Pd2Ni2GeSi (P-6)

The starting structure is that of PdNiSi (P-62m), with half of the Si replaced by Ge in one ordered arrangement.

How was it computed?
Structure relaxed by PBE in the program VASP. Relaxed separately: the machine-learned potential SevenNet-l3i5.

Computing times, on virtual CPUs of a shared server
Method | k-points | One run
PBE (VASP) | 6×6×4 | 5.5 min on 2 CPUs
SevenNet-l3i5 | n/a | 1.5 s on 1 CPU
One run is the wall time to compute the 18-atom cell from scratch, at fixed geometry with those k-points, plus any analysis of its bands, orbitals and charges, which differs between methods.

The density of states is a broadened average over interpolated bands, and can be 20% or more from the value at the Fermi level itself. The properties listed below are for a state with no moment on Ni. The k-mesh alone can make changes of about 3% in the density of states, so its trend here is hardly resolved.

What does the calculation predict?
Property | PBE | SevenNet-l3i5
Formation energy (eV/atom) | −0.536 | −0.552
Volume per atom (Å³) | 13.28 | 13.26
Bulk modulus (GPa) | n/a | 174
Density of states within 0.4 eV of E_F (states/eV per atom) | 0.29 | n/a

It has no band gap in PBE.

What is known of its stability?
At 0 K, SevenNet-l3i5 finds no imaginary vibration in a supercell of 72 atoms.

Where are the atoms?
The crystal is hexagonal (P-6). Its primitive cell in extended XYZ format, in Å:
18
Lattice="0 5.4125 3.1249 0 -5.4125 3.1249 7.0669 0 0" pbc="T T T"
Si 0 -1.804 3.125
Si 1.759 0 0
Si 5.308 0 0
Ni 0 -0.015 4.687
Ni 0 -4.051 3.893
Ni 0 -1.346 0.794
Ni 3.533 0.021 4.712
Ni 3.533 1.321 0.787
Ni 3.533 4.07 3.876
Ge 0 1.804 3.125
Ge 3.533 1.804 3.125
Ge 3.533 -1.804 3.125
Pd 1.731 -0.058 2.473
Pd 1.731 -2.113 4.963
Pd 1.731 -3.242 1.939
Pd 5.336 -0.058 2.473
Pd 5.336 -2.113 4.963
Pd 5.336 -3.242 1.939